Relaxed structures: ZrTe2

The amount of Ta in strained ZrTe2 was varied, by putting it in place of one Zr atom in cells of 27 and 12 atoms. In each cell the atoms and the lattice normal to the strained plane relaxed.

ZrTe2 (P-3m1), under +1.5% of biaxial strain in the (0001) plane, relaxed in PBE+D3(BJ) (GPAW):
{"group": "P-3m1", "cell": {"a": 3.934, "c": 6.467}, "sites": [["Te", "2d", "1/3", "2/3", 0.2769], ["Zr", "1a", 0, 0, 0]]}

Ta substituting for Zr in ZrTe2 (P-3m1), under +1.5% of biaxial strain in the (0001) plane, 11.1% Ta, relaxed in PBE+D3(BJ) (GPAW):
{"group": "R-3m", "cell": {"a": 11.801, "c": 19.353}, "sites": [["Ta", "3a", 0, 0, 0], ["Te", "18h", 0.1078, 0.2156, 0.9086], ["Te", "18h", 0.1105, 0.5552, 0.2408], ["Te", "18h", 0.1108, 0.5554, 0.9078], ["Zr", "6c", 0, 0, 0.3338], ["Zr", "18f", 0, 0.3322, 0]]}

Ta substituting for Zr in ZrTe2 (P-3m1), under +1.5% of biaxial strain in the (0001) plane, 25% Ta, relaxed in PBE+D3(BJ) (GPAW):
{"group": "C2/m", "cell": {"a": 12.854, "b": 7.867, "c": 9.36, "beta": 133.29}, "sites": [["Ta", "2a", 0, 0, 0], ["Te", "4i", 0.1945, 0, 0.6672], ["Te", "4i", 0.2003, 0.5, 0.6754], ["Te", "8j", 0.0557, 0.2438, 0.8374], ["Zr", "2b", 0, 0.5, 0], ["Zr", "4f", 0.25, 0.25, 0.5]]}
